Relaxed structures: CoNi

Films of CoNi were cut with (0001) or (10-11) faces. Each has the bulk's composition, and bare surfaces. Indices refer to the conventional cell of the ordered crystal (R-3m). On the cubic axes of the simpler crystal in which Co and Ni aren't told apart, (0001) is of the type {111} and (10-11) is of the type {533}. The in-plane lattice was held at the bulk's, and all atoms relaxed.

CoNi (R-3m), spin-polarized, relaxed in r2SCAN:
{"group": "R-3m", "cell": {"a": 2.463, "c": 24.207}, "sites": [["Co", "6c", 0, 0, 0.1254], ["Ni", "6c", 0, 0, 0.3751]]}

CoNi (R-3m), spin-polarized, relaxed in PBEsol:
{"group": "R-3m", "cell": {"a": 2.446, "c": 24.038}, "sites": [["Co", "6c", 0, 0, 0.1256], ["Ni", "6c", 0, 0, 0.3755]]}

The (0001) surface of CoNi (R-3m), 8.0 Å film, spin-polarized, relaxed in r2SCAN:
4
Lattice="2.4632 0 0 -1.2316 2.1332 0 0 0 18.9823" pbc="T T F"
Ni 0 1.422 6.494
Co 0 0 8.492
Co 1.232 0.711 10.49
Ni 0 1.422 12.489

The (0001) surface of CoNi (R-3m), 8.0 Å film, spin-polarized, relaxed in PBEsol:
4
Lattice="2.4459 0 0 -1.223 2.1183 0 0 0 18.9823" pbc="T T F"
Ni 0 1.412 6.527
Co 0 0 8.505
Co 1.223 0.706 10.477
Ni 0 1.412 12.455

The (10-11) surface of CoNi (R-3m), 8.5 Å film, spin-polarized, relaxed in r2SCAN:
16
Lattice="2.4632 0 0 -1.2316 8.1023 0 0 0 20.9246" pbc="T T F"
Ni 0 1.203 6.575
Co 1.232 3.186 7.092
Co 0 5.299 7.581
Ni 1.232 7.347 8.023
Ni 1.232 1.316 8.627
Co 0 3.434 9.137
Co 1.232 5.485 9.617
Ni 0 7.531 10.19
Ni 0 1.512 10.735
Co 1.232 3.558 11.308
Co 0 5.609 11.788
Ni 1.232 7.726 12.298
Ni 1.232 1.695 12.901
Co 0 3.744 13.344
Co 1.232 5.857 13.833
Ni 0 7.84 14.35

The (10-11) surface of CoNi (R-3m), 8.5 Å film, spin-polarized, relaxed in PBEsol:
16
Lattice="2.4459 0 0 -1.223 8.0436 0 0 0 20.9246" pbc="T T F"
Ni 0 1.192 6.608
Co 1.223 3.174 7.105
Co 0 5.231 7.594
Ni 1.223 7.274 8.026
Ni 1.223 1.303 8.645
Co 0 3.395 9.15
Co 1.223 5.413 9.641
Ni 0 7.468 10.175
Ni 0 1.509 10.749
Co 1.223 3.564 11.284
Co 0 5.582 11.774
Ni 1.223 7.674 12.279
Ni 1.223 1.703 12.899
Co 0 3.747 13.33
Co 1.223 5.804 13.82
Ni 0 7.786 14.316
